SnTaSTe3 (P3m1)

This crystal was built from ZrTaSTe3 (P3m1; itself made from ZrTaTe4 by substitution) by replacing Zr by Sn.

How was it computed?
r2SCAN+D3(BJ): meta-GGA DFT (our DFT code), gave the structure
HSE06+D3(BJ): hybrid DFT (our DFT code), relaxed for itself
rVV10: plane-wave DFT (our DFT code), relaxed for itself

Computing times, on virtual CPUs of a shared AMD EPYC server
Method | k-points | One run
r2SCAN+D3(BJ) (our DFT code) | 12×12×3 | 84 s on 1 CPU
r2SCAN+D3(BJ) (VASP) | 12×12×3 | not given
rVV10 (our DFT code) | 12×12×3 | 61 s on 1 CPU
r2SCAN (our DFT code) | 12×12×3 | 56 s on 1 CPU
MS-PBEl (VASP) | 12×12×3 | not given
HSEsol (our DFT code) | 10×10×3 | 3.2 min on 6 CPUs
HSE06+D3(BJ) (our DFT code) | 10×10×3 | 2.6 min on 6 CPUs
RPA@r2SCAN (VASP) | n/a | not given
One run is the wall time to compute the 6-atom cell from scratch, at fixed geometry with those k-points, plus any analysis of its bands, orbitals and charges, which differs between methods. The RPA's time for a cell covers about twenty starts of its program, on the primitive cell and several k-meshes, which count as one run.

The formation energy's elemental references include the S8 molecule. HSE06+D3(BJ) (our DFT code): In tests on layered crystals, this functional made a layer's own lattice about 1% too small, and put the layers about 3% too close. HSE06+D3(BJ) tends to make a metal's bands too wide and its moments too large, so a GGA is often nearer to measurement. The density of states is a broadened average over interpolated bands, and can be 20% or more from the value at the Fermi level itself.

Where are the atoms?
data_SnTaSTe3
_symmetry_space_group_name_H-M 'P3m1'
_symmetry_Int_Tables_number 156
_cell_length_a 3.818
_cell_length_b 3.818
_cell_length_c 13.298
_cell_angle_alpha 90
_cell_angle_beta 90
_cell_angle_gamma 120
loop_
_atom_site_label
_atom_site_fract_x
_atom_site_fract_y
_atom_site_fract_z
S1 0.3333 0.6667 0.8842
Sn1 0 0 0.5085
Te1 0.3333 0.6667 0.3685
Te2 0.6667 0.3333 0.6476
Te3 0.6667 0.3333 0.1128
Ta1 0 0 0.9784

What does the calculation predict?
Method | Formation energy (eV/atom) | Volume per atom (Å³) | Density of states at E_F (states/eV per atom)
r2SCAN+D3(BJ) | −0.342 | 27.98 | 0.74
HSE06+D3(BJ) | −0.333 | 25.39 | 0.57
rVV10 | −0.252 | 28.49 | 0.86

It has no band gap in r2SCAN+D3(BJ), and the states at the Fermi level are mainly Ta d and Te p. It has none in HSEsol or HSE06+D3(BJ) either. Local-orbital rev-vdW-DF2 in the program CP2K has no result, as it failed a test of convergence.

What is known of its stability?
The RPA's numerical error is about 5 meV per atom in a crystal with a clear gap and 15 in one without, or at times three times that, so it doesn't resolve smaller differences. In RPA@r2SCAN (VASP), at the r2SCAN+D3(BJ) geometry, this crystal's formation energy from the elements is −0.329 eV/atom.